Relaxed structures: Sc2InN3

One point defect at a time was put into Sc2InN3: N vacancy (site 1 of 4); In vacancy; N interstitial. The perfect cell has 24 atoms. Its lattice was held, and the atoms relaxed.

Sc2InN3 (Pmmm), relaxed in SOGGA11 (VASP):
{"group": "Pmmm", "cell": {"a": 3.231, "b": 4.584, "c": 9.657}, "sites": [["In", "2t", 0.5, 0.5, 0.1695], ["N", "1d", 0.5, 0, 0.5], ["N", "1e", 0, 0.5, 0], ["N", "2r", 0, 0.5, 0.341], ["N", "2s", 0.5, 0, 0.1672], ["Sc", "1a", 0, 0, 0], ["Sc", "1h", 0.5, 0.5, 0.5], ["Sc", "2q", 0, 0, 0.3349]]}

A neutral N vacancy (site 1 of 4) in Sc2InN3 (Pmmm), 24-atom cell, relaxed in r2SCAN (our DFT code):
23
Lattice="3.2214 4.5705 0 3.2214 -4.5705 0 3.2214 0 -9.6301" pbc="T T T"
Sc 6.443 -4.545 -9.609
Sc 6.443 -0.025 -9.609
N 6.443 2.285 -9.593
In 4.832 -2.285 -8.017
N 4.832 0 -8.012
N 8.053 0 -8.012
In 4.832 2.285 -8.017
Sc 3.221 0.031 -6.381
Sc 6.443 -0.031 -6.381
N 6.443 -2.285 -6.306
N 6.443 2.285 -6.334
Sc 4.771 -2.285 -4.893
Sc 4.893 2.285 -4.893
N 1.611 0 -4.775
N 4.832 0 -4.775
N 3.221 -2.285 -3.305
Sc 3.221 -0.128 -3.197
Sc 6.443 0.128 -3.197
In 4.909 -2.285 -1.665
In 4.755 2.285 -1.665
N 1.611 0 -1.607
N 4.832 0 -1.607
N 3.221 -2.285 -0.042

A neutral N vacancy (site 1 of 4) in Sc2InN3 (Pmmm), 24-atom cell, relaxed in PBEsol (our DFT code):
23
Lattice="3.2053 4.55 0 3.2053 -4.55 0 3.2053 0 -9.5779" pbc="T T T"
Sc 6.411 -4.523 -9.558
Sc 6.411 -0.027 -9.558
N 6.411 2.275 -9.541
In 4.809 -2.275 -7.971
N 4.808 0 -7.965
N 8.013 0 -7.965
In 4.807 2.275 -7.971
N 6.411 -2.275 -6.259
Sc 3.205 0.031 -6.345
Sc 6.411 -0.031 -6.345
N 6.411 2.275 -6.289
Sc 4.748 -2.275 -4.866
Sc 4.868 2.275 -4.866
N 1.603 0 -4.746
N 4.808 0 -4.746
N 3.205 -2.275 -3.299
Sc 3.205 -0.13 -3.18
Sc 6.411 0.13 -3.18
In 4.889 -2.275 -1.668
In 4.727 2.275 -1.668
N 1.603 0 -1.598
N 4.808 0 -1.598
N 3.205 -2.275 -0.05

A neutral N vacancy (site 1 of 4) in Sc2InN3 (Pmmm), 24-atom cell, relaxed in SOGGA11 (VASP):
23
Lattice="3.2312 4.5839 0 3.2312 -4.5839 0 3.2312 0 -9.6568" pbc="T T T"
Sc 6.462 -4.57 -9.637
Sc 6.462 -0.014 -9.637
N 6.462 2.292 -9.62
In 4.848 -2.292 -8.035
N 4.847 0 -8.036
N 8.078 0 -8.036
In 4.846 2.292 -8.035
Sc 3.231 0.026 -6.4
Sc 6.462 -0.026 -6.4
N 6.462 2.292 -6.359
N 6.462 -2.292 -6.334
Sc 4.785 -2.292 -4.908
Sc 4.909 2.292 -4.908
N 1.616 0 -4.793
N 4.847 0 -4.793
N 3.231 -2.292 -3.308
Sc 3.231 -0.127 -3.209
Sc 6.462 0.127 -3.209
In 4.906 -2.292 -1.652
In 4.788 2.292 -1.652
N 1.616 0 -1.616
N 4.847 0 -1.616
N 3.231 -2.292 -0.035

A neutral In vacancy in Sc2InN3 (Pmmm), 24-atom cell, spin-polarized, relaxed in r2SCAN (our DFT code):
23
Lattice="3.2214 4.5705 0 3.2214 -4.5705 0 3.2214 0 -9.6301" pbc="T T T"
N 6.524 -2.285 -9.535
N 6.361 2.285 -9.535
In 4.832 -2.285 -8.061
N 4.832 -0.032 -8.021
N 8.053 0.032 -8.021
In 4.832 2.285 -7.935
N 6.448 -2.285 -6.364
Sc 3.221 0 -6.393
Sc 6.443 0 -6.393
N 6.438 2.285 -6.364
Sc 4.832 -2.285 -4.83
N 4.832 0.011 -4.828
N 4.832 4.56 -4.828
Sc 4.832 2.285 -4.696
N 3.273 -2.285 -3.374
N 3.17 2.285 -3.374
Sc 3.221 0 -3.181
Sc 6.443 0 -3.181
In 4.832 -2.285 -1.681
N 4.832 -0.093 -1.6
N 1.611 0.093 -1.6
Sc 3.221 0 -0.063
Sc 6.443 0 -0.063

A neutral In vacancy in Sc2InN3 (Pmmm), 24-atom cell, spin-polarized, relaxed in PBEsol (our DFT code):
23
Lattice="3.2053 4.55 0 3.2053 -4.55 0 3.2053 0 -9.5779" pbc="T T T"
N 6.49 -2.275 -9.484
N 6.331 2.275 -9.484
In 4.808 -2.275 -8.035
N 4.808 -0.032 -7.973
N 8.013 0.032 -7.973
In 4.808 2.275 -7.904
Sc 3.205 0 -6.361
Sc 6.411 0 -6.361
N 6.417 -2.275 -6.31
N 6.404 2.275 -6.31
Sc 4.808 -2.275 -4.807
N 4.808 0.009 -4.799
N 4.808 4.541 -4.799
Sc 4.808 2.275 -4.682
N 3.254 -2.275 -3.36
N 3.157 2.275 -3.36
Sc 3.205 0 -3.168
Sc 6.411 0 -3.168
In 4.808 -2.275 -1.667
N 4.808 -0.082 -1.592
N 1.603 0.082 -1.592
Sc 3.205 0 -0.058
Sc 6.411 0 -0.058

A neutral In vacancy in Sc2InN3 (Pmmm), 24-atom cell, spin-polarized, relaxed in SOGGA11 (VASP):
23
Lattice="3.2312 4.5839 0 3.2312 -4.5839 0 3.2312 0 -9.6568" pbc="T T T"
N 6.535 -2.292 -9.573
N 6.39 2.292 -9.573
In 4.847 -2.292 -8.079
N 4.847 -0.029 -8.038
N 8.078 0.029 -8.038
In 4.847 2.292 -7.98
N 6.469 -2.292 -6.378
Sc 3.231 0 -6.412
Sc 6.462 0 -6.412
N 6.456 2.292 -6.378
Sc 4.847 -2.292 -4.84
N 4.847 0.01 -4.839
N 4.847 4.574 -4.839
Sc 4.847 2.292 -4.735
N 3.278 -2.292 -3.373
N 3.185 2.292 -3.373
Sc 3.231 0 -3.197
Sc 6.462 0 -3.197
In 4.847 -2.292 -1.671
N 4.847 -0.083 -1.605
N 1.616 0.083 -1.605
Sc 3.231 0 -0.053
Sc 6.462 0 -0.053

A neutral N interstitial in Sc2InN3 (Pmmm), 24-atom cell, spin-polarized, relaxed in r2SCAN (our DFT code):
25
Lattice="3.2214 4.5705 0 3.2214 -4.5705 0 3.2214 0 -9.6301" pbc="T T T"
N 6.424 -2.305 -9.613
Sc 6.549 0.041 -9.624
N 8.37 -0.379 -8.394
In 4.762 -2.078 -8.014
N 4.778 0.024 -8.026
In 4.776 2.122 -7.979
N 7.634 0.408 -7.655
N 6.336 -2.224 -6.361
Sc 3.013 -0.005 -6.418
Sc 6.197 0.018 -6.258
N 6.287 2.364 -6.285
Sc 4.688 -2.289 -4.802
N 4.687 0.029 -4.793
N 7.935 0.02 -4.753
Sc 4.694 2.328 -4.799
N 3.155 -2.275 -3.28
N 3.137 2.307 -3.3
Sc 3.147 0.023 -3.228
Sc 6.361 0.009 -3.232
N 4.822 0.006 -1.68
In 4.827 2.28 -1.664
In 4.822 -2.251 -1.636
N 1.637 0.009 -1.638
Sc 0.137 0.018 -0.171
N 3.269 2.246 -0.077

A neutral N interstitial in Sc2InN3 (Pmmm), 24-atom cell, spin-polarized, relaxed in PBEsol (our DFT code):
25
Lattice="3.2053 4.55 0 3.2053 -4.55 0 3.2053 0 -9.5779" pbc="T T T"
N 6.381 -2.289 -9.562
N 8.338 -0.379 -8.346
In 4.733 -2.07 -7.966
N 4.756 0.026 -7.984
In 4.75 2.116 -7.927
N 7.593 0.405 -7.614
Sc 3.007 -0.006 -6.372
N 6.307 -2.215 -6.313
Sc 6.168 0.012 -6.222
N 6.262 2.354 -6.236
Sc 4.668 -2.283 -4.776
N 4.664 0.03 -4.763
Sc 4.675 2.315 -4.77
N 7.9 0.018 -4.725
N 3.139 -2.265 -3.272
N 3.12 2.297 -3.293
Sc 3.131 0.023 -3.213
Sc 6.329 0.007 -3.218
N 4.796 0.006 -1.673
In 4.798 2.27 -1.663
In 4.794 -2.239 -1.631
N 1.634 0.009 -1.632
Sc 0.137 0.025 -0.175
N 3.244 2.238 -0.081
Sc 3.304 0.041 -0.005

A neutral N interstitial in Sc2InN3 (Pmmm), 24-atom cell, spin-polarized, relaxed in SOGGA11 (VASP):
25
Lattice="3.2312 4.5839 0 3.2312 -4.5839 0 3.2312 0 -9.6568" pbc="T T T"
Sc 6.545 0.03 -9.655
N 6.431 -2.305 -9.644
N 8.397 -0.371 -8.412
In 4.772 -2.092 -8.03
N 4.791 0.023 -8.047
In 4.794 2.136 -8.013
N 7.653 0.403 -7.678
N 6.365 -2.235 -6.383
Sc 3.04 0.004 -6.429
Sc 6.228 0.023 -6.275
N 6.317 2.367 -6.311
Sc 4.714 -2.293 -4.818
N 4.704 0.028 -4.803
N 7.965 0.02 -4.77
Sc 4.719 2.336 -4.814
N 3.169 -2.282 -3.286
N 3.153 2.315 -3.304
Sc 3.16 0.021 -3.239
Sc 6.386 0.01 -3.242
N 4.833 0.007 -1.68
In 4.833 2.286 -1.665
In 4.83 -2.261 -1.643
N 1.639 0.008 -1.644
Sc 0.122 0.014 -0.169
N 3.259 2.257 -0.067
